CuMnTaO4 (P4322)

The starting structure is that of LiZnNbO4 (P4322), with Zn replaced by Mn, Nb replaced by Ta, and Li replaced by Cu.

VASP relaxed the atoms and the lattice in PBE+U, with PBE PAW potentials (O, Mn_pv, Cu, Ta_pv), a 520 eV cutoff, Gaussian smearing of 0.05 eV, U = 3.9 eV on Mn d and 4×4×3 k-points along the computed cell's own vectors. r2SCAN was run once at that geometry, with no U, from the same starting spins. The spins are collinear and spin–orbit coupling is left out, so no moment has an orbital part. An atom's moment is the part within a sphere round it, so the atoms' moments needn't add up to the cell's. In a test, such moments on V to Ni lay typically 0.2 to 0.4 μB from measured ordered moments. In a test, a search of spin orders like the one below ended with antiparallel spins for three in four known antiferromagnets, and with parallel ones for seven in eight ferromagnets.

Computing times, on virtual CPUs of a shared Intel Xeon server
Method | k-points | Work | Runs | Total CPU time
PBE+U (VASP) | 4×4×3 | 1 cell of 28 atoms, relaxed | 6 | 3.1 h
r2SCAN (VASP) | 4×4×3 | 1 cell of 28 atoms, fixed geometry | 1 | 52 min
A total includes any relaxation, mostly from another method's geometry, and further runs for band edges, spin states, other properties or references, whose cells and meshes can differ.

The atoms moved far, or the cell changed much in shape, as it relaxed. So its bonds may not be those of the starting structure. The PBE+U formation energy is against the pure elements, each relaxed by the same method but with no U on Mn. It includes the fitted corrections of Wang et al. (2021) that the Materials Project uses: −0.687 eV for each O and −1.668 eV for each Mn. In a test on known compounds, such values lay typically 0.05 eV per atom from measured enthalpies, and over 0.18 in one case of ten. It doesn't show whether the crystal is stable against other compounds.

The crystal is tetragonal (P4322). Its 28-atom cell in JSON:
{"lattice_angstrom": [[6.3836, 0.0, 0.0], [0.0, 6.3836, 0.0], [0.0, 0.0, 9.1774]], "species": ["O", "O", "O", "O", "O", "O", "O", "O", "O", "O", "O", "O", "O", "O", "O", "O", "Mn", "Mn", "Mn", "Mn", "Cu", "Cu", "Cu", "Cu", "Ta", "Ta", "Ta", "Ta"], "fractional": [[0.2872, 0.5095, 0.4697], [0.5095, 0.7128, 0.7197], [0.4905, 0.2872, 0.2197], [0.7128, 0.5095, 0.5303], [0.7128, 0.4905, 0.9697], [0.0344, 0.7128, 0.2222], [0.4905, 0.7128, 0.2803], [0.5095, 0.2872, 0.7803], [0.2872, 0.0344, 0.9722], [0.9656, 0.2872, 0.7222], [0.7128, 0.0344, 0.0278], [0.2872, 0.9656, 0.5278], [0.9656, 0.7128, 0.7778], [0.7128, 0.9656, 0.4722], [0.0344, 0.2872, 0.2778], [0.2872, 0.4905, 0.0303], [0.2671, 0.2671, 0.625], [0.2671, 0.7329, 0.875], [0.7329, 0.7329, 0.125], [0.7329, 0.2671, 0.375], [0.0757, 0.0, 0.25], [0.0, 0.0757, 0.0], [0.0, 0.9243, 0.5], [0.9243, 0.0, 0.75], [0.7547, 0.5, 0.75], [0.2453, 0.5, 0.25], [0.5, 0.7547, 0.5], [0.5, 0.2453, 0.0]]}

Spin moments in μB, in the same order of atoms:
PBE+U: 0.01 −0.01 −0.01 −0.01 0.01 0.01 0.01 0.01 −0.01 0.01 0.01 0.01 −0.01 −0.01 −0.01 −0.01 4.60 −4.60 4.60 −4.60 0.00 0.00 0.00 0.00 0.00 0.00 0.00 0.00
r2SCAN: 0.02 −0.02 −0.02 −0.02 0.02 0.02 0.02 0.02 −0.02 0.02 0.02 0.02 −0.02 −0.02 −0.02 −0.02 4.50 −4.50 4.50 −4.50 0.00 0.00 0.00 0.00 0.00 0.00 0.00 0.00

Net spin moment of the 28-atom cell: PBE+U gives 0.00 μB, r2SCAN gives 0.00 μB
Formation energy: PBE+U gives −2.358 eV/atom
Volume: PBE+U gives 13.36 Å³ per atom

In PBE+U the state given has antiparallel spins that cancel, and a gap at the computed k-points. Its spins started with sizes of 5 μB on Mn. The crystal was first relaxed from a start with parallel spins, and two other patterns of signs were then tried at that geometry. The lower lay 5 meV per atom of Mn below the first state, so it was relaxed in its turn and is the one given. The first had parallel spins, with a net moment of 20.00 μB for this cell. So small a difference leaves the true order open. The relaxation kept the symmetry of the atoms and their starting spins. Any distortions of under 0.02 Å were then averaged out.